Orthorhombic PtAg3 from first principles

This crystal was modelled from PdAg3 (Pnnm; itself made from Ag by substitution) by replacing Pd by Pt.

Structure relaxed by PBE in the program VASP. Relaxed separately: the machine-learned potential PET-OMat-S.

Computing times, on virtual CPUs of a shared server
Method | k-points | One run
PBE (VASP) | 8×4×13 | not given
r2SCAN (GPAW) | 8×4×13 | 4.8 min on 8 CPUs
PET-OMat-S | n/a | under 1 s on 1 CPU
One run is the wall time to compute the 8-atom cell from scratch, at fixed geometry with those k-points, plus any analysis of its bands, orbitals and charges, which differs between methods.

The density of states is a broadened average over interpolated bands, and can be 20% or more from the value at the Fermi level itself.

Property | PBE | PET-OMat-S
Formation energy (eV/atom) | −0.002 | −0.015
Volume per atom (Å³) | 17.08 | 17.05
Bulk modulus (GPa) | n/a | 119
Density of states at E_F (states/eV per atom) | 0.37 | n/a

It has no band gap in PBE.

At 0 K, PET-OMat-S finds no imaginary vibration in a supercell of 64 atoms.

The crystal is orthorhombic (Pnnm). Its primitive cell in POSCAR format:
PtAg3
1.0
5.0233 0 0
0 9.523 0
0 0 2.8565
Pt Ag
2 6
Direct
0 0.5 0
0.5 0 0.5
0 0 0
0.1705 0.2531 0.5
0.8295 0.7469 0.5
0.5 0.5 0.5
0.6705 0.2469 0
0.3295 0.7531 0